Relaxed structures: Mg2Ir3Zn3

One point defect at a time was put into Mg2Ir3Zn3: Zn vacancy (12-fold site); Ir vacancy (site 1 of 2); N interstitial. The perfect cell has 24 atoms. Its lattice was held, and the atoms relaxed.

Mg2Ir3Zn3 (Amm2), relaxed in r2SCAN+SOC:
{"group": "Amm2", "cell": {"a": 2.831, "b": 11.94, "c": 7.055}, "sites": [["Ir", "2b", 0.5, 0, 0.2575], ["Ir", "4e", 0.5, 0.1829, 0.6839], ["Mg", "4d", 0, 0.1245, 0.0015], ["Zn", "2a", 0, 0, 0.6203], ["Zn", "4d", 0, 0.1685, 0.3722]]}

A neutral Zn vacancy (12-fold site) in Mg2Ir3Zn3 (Amm2), 24-atom cell, relaxed in r2SCAN:
{"group": "Amm2", "cell": {"a": 8.598, "b": 11.848, "c": 6.999}, "sites": [["Ir", "2b", 0.5, 0, 0.256], ["Ir", "4c", 0.1673, 0, 0.2435], ["Ir", "4e", 0.5, 0.1807, 0.6846], ["Ir", "8f", 0.165, 0.1955, 0.6842], ["Mg", "4d", 0, 0.1252, 0.9904], ["Mg", "8f", 0.3336, 0.1256, 0.9987], ["Zn", "4c", 0.3101, 0, 0.6265], ["Zn", "4d", 0, 0.1537, 0.3895], ["Zn", "8f", 0.3335, 0.1646, 0.3755]]}

A neutral Zn vacancy (12-fold site) in Mg2Ir3Zn3 (Amm2), 24-atom cell, relaxed in PBEsol:
{"group": "Amm2", "cell": {"a": 8.53, "b": 11.847, "c": 6.992}, "sites": [["Ir", "2b", 0.5, 0, 0.2627], ["Ir", "4c", 0.1672, 0, 0.2502], ["Ir", "4e", 0.5, 0.1802, 0.6834], ["Ir", "8f", 0.1641, 0.1928, 0.6833], ["Mg", "4d", 0, 0.124, 0.9924], ["Mg", "8f", 0.3335, 0.1243, 0.9994], ["Zn", "4c", 0.313, 0, 0.6229], ["Zn", "4d", 0, 0.1571, 0.3855], ["Zn", "8f", 0.3332, 0.1671, 0.374]]}

A neutral Ir vacancy (site 1 of 2) in Mg2Ir3Zn3 (Amm2), 24-atom cell, relaxed in r2SCAN:
{"group": "Amm2", "cell": {"a": 8.598, "b": 11.848, "c": 6.999}, "sites": [["Ir", "4c", 0.3344, 0, 0.2525], ["Ir", "4d", 0, 0.1856, 0.6856], ["Ir", "8f", 0.3325, 0.1855, 0.6802], ["Mg", "4e", 0.5, 0.1243, 0.9951], ["Mg", "8f", 0.1726, 0.1297, 0.0004], ["Zn", "2b", 0.5, 0, 0.623], ["Zn", "4c", 0.1704, 0, 0.6361], ["Zn", "4e", 0.5, 0.1689, 0.3713], ["Zn", "8f", 0.1599, 0.1589, 0.3724]]}

A neutral Ir vacancy (site 1 of 2) in Mg2Ir3Zn3 (Amm2), 24-atom cell, relaxed in PBEsol:
{"group": "Amm2", "cell": {"a": 8.53, "b": 11.847, "c": 6.992}, "sites": [["Ir", "4c", 0.3353, 0, 0.2575], ["Ir", "4d", 0, 0.1853, 0.6848], ["Ir", "8f", 0.3321, 0.1852, 0.6798], ["Mg", "4e", 0.5, 0.1235, 0.9956], ["Mg", "8f", 0.1718, 0.1281, 0.0009], ["Zn", "2b", 0.5, 0, 0.6225], ["Zn", "4c", 0.1698, 0, 0.6327], ["Zn", "4e", 0.5, 0.1703, 0.3712], ["Zn", "8f", 0.1601, 0.1604, 0.3718]]}

A neutral N interstitial in Mg2Ir3Zn3 (Amm2), 24-atom cell, relaxed in r2SCAN:
{"group": "Amm2", "cell": {"a": 8.598, "b": 11.848, "c": 6.999}, "sites": [["Ir", "2a", 0, 0, 0.2852], ["Ir", "4c", 0.3377, 0, 0.2631], ["Ir", "4d", 0, 0.1846, 0.6644], ["Ir", "8f", 0.3337, 0.1827, 0.6763], ["Mg", "4e", 0.5, 0.1232, 0.9973], ["Mg", "8f", 0.1686, 0.1233, 0.9912], ["N", "2a", 0, 0, 0.0071], ["Zn", "2b", 0.5, 0, 0.6233], ["Zn", "4c", 0.1716, 0, 0.6162], ["Zn", "4e", 0.5, 0.172, 0.367], ["Zn", "8f", 0.1697, 0.1721, 0.3637]]}

A neutral N interstitial in Mg2Ir3Zn3 (Amm2), 24-atom cell, relaxed in PBEsol:
{"group": "Amm2", "cell": {"a": 8.53, "b": 11.847, "c": 6.992}, "sites": [["Ir", "2a", 0, 0, 0.2848], ["Ir", "4c", 0.3378, 0, 0.2675], ["Ir", "4d", 0, 0.1839, 0.6647], ["Ir", "8f", 0.3337, 0.1825, 0.6749], ["Mg", "4e", 0.5, 0.1224, 0.9972], ["Mg", "8f", 0.1697, 0.1236, 0.9915], ["N", "2a", 0, 0, 0.0085], ["Zn", "2b", 0.5, 0, 0.6219], ["Zn", "4c", 0.1709, 0, 0.617], ["Zn", "4e", 0.5, 0.1732, 0.3658], ["Zn", "8f", 0.1692, 0.1726, 0.3628]]}

A neutral N interstitial in Mg2Ir3Zn3 (Amm2), 24-atom cell, relaxed in r2SCAN+SOC:
{"group": "Amm2", "cell": {"a": 8.493, "b": 11.94, "c": 7.055}, "sites": [["Ir", "2a", 0, 0, 0.2833], ["Ir", "4c", 0.3382, 0, 0.2645], ["Ir", "4d", 0, 0.1843, 0.6651], ["Ir", "8f", 0.3336, 0.1821, 0.6764], ["Mg", "4e", 0.5, 0.1232, 0.9985], ["Mg", "8f", 0.1684, 0.1231, 0.9919], ["N", "2a", 0, 0, 0.0063], ["Zn", "2b", 0.5, 0, 0.6226], ["Zn", "4c", 0.1709, 0, 0.6146], ["Zn", "4e", 0.5, 0.1725, 0.3667], ["Zn", "8f", 0.1695, 0.1723, 0.3631]]}
